Relaxed structures: Ba3Mn2S6

In Ba3Mn2S6, every Mn atom was replaced by Ti, Cr or Fe. Each began in the structure of Ba3Mn2S6, and the atoms and the lattice relaxed within its symmetry.

Ba3Mn2S6 (I4/mmm), spin-polarized, relaxed in r2SCAN (our DFT code):
{"group": "I4/mmm", "cell": {"a": 4.702, "c": 25.452}, "sites": [["Ba", "2a", 0, 0, 0], ["Ba", "4e", 0, 0, 0.1781], ["Mn", "4e", 0, 0, 0.3937], ["S", "4e", 0, 0, 0.3024], ["S", "8g", 0, 0.5, 0.0849]]}

Ba3Mn2S6 (I4/mmm), spin-polarized, relaxed in PBEsol (our DFT code):
{"group": "I4/mmm", "cell": {"a": 4.618, "c": 24.832}, "sites": [["Ba", "2a", 0, 0, 0], ["Ba", "4e", 0, 0, 0.1766], ["Mn", "4e", 0, 0, 0.3936], ["S", "4e", 0, 0, 0.3026], ["S", "8g", 0, 0.5, 0.0854]]}

Ba3Mn2S6 (I4/mmm), spin-polarized, relaxed in optPBE-vdW (VASP):
{"group": "I4/mmm", "cell": {"a": 4.718, "c": 25.295}, "sites": [["Ba", "2a", 0, 0, 0], ["Ba", "4e", 0, 0, 0.1768], ["Mn", "4e", 0, 0, 0.3938], ["S", "4e", 0, 0, 0.3026], ["S", "8g", 0, 0.5, 0.085]]}

Ba3Mn2S6 (I4/mmm), spin-polarized, relaxed in HSE06 (our DFT code):
{"group": "I4/mmm", "cell": {"a": 4.691, "c": 25.784}, "sites": [["Ba", "2a", 0, 0, 0], ["Ba", "4e", 0, 0, 0.1797], ["Mn", "4e", 0, 0, 0.3927], ["S", "4e", 0, 0, 0.3014], ["S", "8g", 0, 0.5, 0.084]]}

Ba3Ti2S6 (I4/mmm), spin-polarized, relaxed in optPBE-vdW (VASP):
{"group": "I4/mmm", "cell": {"a": 4.806, "c": 24.777}, "sites": [["Ba", "2a", 0, 0, 0], ["Ba", "4e", 0, 0, 0.1758], ["S", "4e", 0, 0, 0.3036], ["S", "8g", 0, 0.5, 0.085], ["Ti", "4e", 0, 0, 0.3978]]}

Ba3Cr2S6 (I4/mmm), spin-polarized, relaxed in PBEsol (our DFT code):
{"group": "I4/mmm", "cell": {"a": 4.628, "c": 24.615}, "sites": [["Ba", "2a", 0, 0, 0], ["Ba", "4e", 0, 0, 0.1764], ["Cr", "4e", 0, 0, 0.394], ["S", "4e", 0, 0, 0.3033], ["S", "8g", 0, 0.5, 0.0859]]}

Ba3Cr2S6 (I4/mmm), spin-polarized, relaxed in optPBE-vdW (VASP):
{"group": "I4/mmm", "cell": {"a": 4.732, "c": 25.02}, "sites": [["Ba", "2a", 0, 0, 0], ["Ba", "4e", 0, 0, 0.1763], ["Cr", "4e", 0, 0, 0.3944], ["S", "4e", 0, 0, 0.3036], ["S", "8g", 0, 0.5, 0.0855]]}

Ba3Cr2S6 (I4/mmm), spin-polarized, relaxed in HSE06 (our DFT code):
{"group": "I4/mmm", "cell": {"a": 4.724, "c": 24.928}, "sites": [["Ba", "2a", 0, 0, 0], ["Ba", "4e", 0, 0, 0.1768], ["Cr", "4e", 0, 0, 0.3951], ["S", "4e", 0, 0, 0.3041], ["S", "8g", 0, 0.5, 0.0857]]}

Ba3Fe2S6 (I4/mmm), spin-polarized, not the ground state, relaxed in PBEsol (our DFT code) (doubtful: two programs disagree under PBEsol):
{"group": "I4/mmm", "cell": {"a": 4.593, "c": 24.827}, "sites": [["Ba", "2a", 0, 0, 0], ["Ba", "4e", 0, 0, 0.1762], ["Fe", "4e", 0, 0, 0.3928], ["S", "4e", 0, 0, 0.3025], ["S", "8g", 0, 0.5, 0.0857]]}

Ba3Fe2S6 (I4/mmm), spin-polarized, not the ground state, relaxed in optPBE-vdW (VASP):
{"group": "I4/mmm", "cell": {"a": 4.716, "c": 25.216}, "sites": [["Ba", "2a", 0, 0, 0], ["Ba", "4e", 0, 0, 0.1757], ["Fe", "4e", 0, 0, 0.3928], ["S", "4e", 0, 0, 0.3025], ["S", "8g", 0, 0.5, 0.0852]]}

Ba3Fe2S6 (I4/mmm), spin-polarized, not the ground state, relaxed in HSE06 (our DFT code):
{"group": "I4/mmm", "cell": {"a": 4.774, "c": 24.934}, "sites": [["Ba", "2a", 0, 0, 0], ["Ba", "4e", 0, 0, 0.1735], ["Fe", "4e", 0, 0, 0.3917], ["S", "4e", 0, 0, 0.3023], ["S", "8g", 0, 0.5, 0.085]]}
